Crystal record: SrZrP2O8 (C2/m)

This crystal was modelled from BaZrP2O8 (C2/m) by replacing Ba by Sr.

Method
We optimised the atoms and lattice with plane-wave r2SCAN in our DFT code, keeping the symmetry. We then ran the hybrid HSE06 (Quantum ESPRESSO) on the result. For comparison we relaxed it with PBEsol (our DFT code) and the machine-learned potential MACE-MPA-0+D3(BJ).

Computing times, on virtual CPUs of a shared AMD EPYC server
Method | k-points | One run
r2SCAN (our DFT code) | 6×6×4 | 68 s on 1 CPU
PBEsol (our DFT code) | 6×6×4 | 38 s on 1 CPU
r2SCAN+D3(BJ) (our DFT code) | 6×6×4 | 34 s on 1 CPU
HSE06 (Quantum ESPRESSO) | 3×3×2 | not given
r2SCAN0 (our DFT code) | 3×3×2 | 56 s on 1 CPU
HSE06+BSE (VASP) | 5×5×3 | not given
MACE-MPA-0+D3(BJ) | n/a | under 1 s on 1 CPU
One run is the wall time to compute the 12-atom cell from scratch, at fixed geometry with those k-points, plus any analysis of its bands, orbitals and charges, which differs between methods. The time of a method with +BSE in its name includes its semilocal bands and screening, but not the run whose gap it borrows.

The formation energy's elemental references include orthorhombic P.

Structure
Monoclinic, C2/m (No. 12), with a = 8.327 Å, b = 5.339 Å, c = 7.553 Å, β = 92.3°
O 4i (0.236, 0, 0.577), 4i (0.702, 0, 0.088), 8j (0.030, 0.263, 0.296)
P 4i (0.636, 0, 0.270)
Zr 2c (0, 0, 1/2)
Sr 2a (0, 0, 0)

Sr has 6 O at 2.59 to 2.64 Å; Zr has 6 O at 2.03 to 2.11 Å; P has 4 O at 1.50 to 1.56 Å.

Properties
Property | r2SCAN | HSE06 | PBEsol | MACE-MPA-0+D3(BJ)
Band gap (eV) | 4.71 | 5.88 | 4.12 | n/a
Formation energy (eV/atom) | −3.058 | n/a | −2.890 | −3.026
Volume per atom (Å³) | 13.98 | n/a | 13.94 | 14.15
Bulk modulus (GPa) | n/a | n/a | 63 | 59
Harmonic-mean electron mass (m_e) | 1.925 | n/a | 1.737 | n/a
Mean electronic permittivity | 2.90 | n/a | 3.11 | n/a
Shear modulus (GPa) | n/a | n/a | 40 | 38

In r2SCAN the gap is direct; the valence edge is mainly O p; the conduction edge is mainly Zr d. TASK in the program GPAW has no result, as it didn't converge within the allowed steps. Excitons were added by the Bethe-Salpeter equation (HSE06+BSE, in VASP), on PBEsol bands moved rigidly to the gap of HSE06. In tests, such excitons' binding energies lay up to 35% above those of published calculations. The ions are held still. In a polar crystal their screening weakens the real binding, at times severalfold if it is well under 1 eV. The equation's k-mesh and limited bands can put its refractive index 5% off, or 10% near the absorption edge. HSE06's gap is often 1 to 3 eV too narrow in a wide-gap crystal, and about 1 eV in a thin film, which puts the excitons too low by as much, and an index up to 15% too high. In HSE06+BSE, the lowest direct exciton's binding energy is 1.20 eV, the lowest bright exciton's energy is 4.83 eV and the mean refractive index at 589 nm is 1.82. The binding energy counts from the smallest direct gap, and that exciton is dark or weak.

Stability
At 0 K, r2SCAN finds it unstable, with imaginary vibration at the zone centre (down to 38i cm⁻¹).